Computed properties of Ga8Te2Se3S3 (P3m1)

The starting structure is that of GaSe (P-6m2), with 3/8 of the Se replaced by S and 1/4 of the Se replaced by Te in one ordered arrangement.

PBE+D3(BJ): plane-wave DFT, gave the structure
HSEsol: hybrid DFT, at the PBE+D3(BJ) geometry
PET-OMat-S+D3(BJ): machine-learned potential, relaxed for itself

Computing times, on virtual CPUs of a shared Intel Xeon (Granite Rapids) server
Method | k-points | One run
PBE+D3(BJ) | 8×8×1 | 3.4 min on 1 CPU
r2SCAN+rVV10 | 8×8×1 | 1.8 min on 1 CPU
HSEsol | 4×4×1 | 5.9 min on 2 CPUs
PET-OMat-S+D3(BJ) | n/a | under 1 s on 1 CPU
One run is the wall time to compute the 16-atom cell from scratch, at fixed geometry with those k-points, plus any analysis of its bands, orbitals and charges, which differs between methods.

Spin-orbit coupling is left out of the properties listed below, though the crystal holds Te. The formation energy's elemental references include the S8 molecule.

The crystal is trigonal (P3m1). Its primitive cell in POSCAR format:
Ga8Te2Se3S3
1.0
3.7909 0 0
-1.8955 3.283 0
0 0 31.618
S Ga Se Te
3 8 3 2
Direct
0 0 0.0829
0.6667 0.3333 0.1775
0.6667 0.3333 0.6704
0.3333 0.6667 0.0517
0.3333 0.6667 0.459
0 0 0.2088
0 0 0.2863
0.3333 0.6667 0.5364
0.3333 0.6667 0.9745
0 0 0.7017
0 0 0.7789
0 0 0.4221
0.6667 0.3333 0.3232
0 0 0.5732
0 0 0.9299
0.6667 0.3333 0.8236

At 0 K, PBE+D3(BJ) finds no imaginary vibration at the zone centre.

Method | Band gap (eV) | Formation energy (eV/atom) | Volume per atom (Å³) | Bulk modulus (GPa)
PBE+D3(BJ) | 0.55 | −0.520 | 24.59 | n/a
HSEsol | 1.24 | n/a | n/a | n/a
PET-OMat-S+D3(BJ) | n/a | −0.514 | 24.55 | 31

In PBE+D3(BJ) the gap is direct; the valence edge is mainly Te p.